Trigonal MgZrNi2Sb2 from first principles

MgZrNi2Sb2 was modelled from CaZrNi2Sb2 (R3m; itself made from TbNiSb by substitution) by replacing Ca by Mg.

Method
We optimised the atoms and lattice with plane-wave r2SCAN in VASP, keeping the symmetry. We then ran revTPSS (VASP) on the result. For comparison we relaxed it with PBEsol (VASP) and the machine-learned potential SevenNet-0.

Computing times, on virtual CPUs of a shared Intel Xeon server
Method | k-points | One run
r2SCAN (VASP) | 10×10×10 | not given
r2SCAN (GPAW) | 10×10×10 | 21 min on 8 CPUs
PBEsol (VASP) | 10×10×10 | not given
revTPSS (VASP) | 10×10×10 | not given
SevenNet-0 | n/a | under 1 s on 1 CPU
One run is the wall time to compute the 6-atom cell from scratch, at fixed geometry with those k-points, plus any analysis of its bands, orbitals and charges, which differs between methods.

The properties listed below are for a state with no moment on Ni. Spin-orbit coupling is left out of the properties listed below, though the crystal holds Sb.

Structure
The crystal is trigonal (R3m). Its primitive cell in fractional coordinates:
a, b, c = 4.29, 4.29, 7.463 Å; α, β, γ = 90°, 106.7°, 60°
Mg 0.5018 0.2491 0.2527
Ni 0.255 0.8725 0.3825
Ni 0.2454 0.3773 0.8681
Zr 0.4976 0.7512 0.7463
Sb 0.0059 0.9971 0.0088
Sb 0.9943 0.5028 0.4915

Properties
Property | Method and value
Band gap (eV) | r2SCAN gives 0.10, PBEsol gives 0.00, revTPSS gives 0.00
Formation energy (eV/atom) | r2SCAN gives −0.683, PBEsol gives −0.644, SevenNet-0 gives −0.592
Volume per atom (Å³) | r2SCAN gives 18.70, PBEsol gives 18.41, SevenNet-0 gives 19.17
Bulk modulus (GPa) | SevenNet-0 gives 102

Stability
At 0 K, SevenNet-0 finds no imaginary vibration in a supercell of 24 atoms.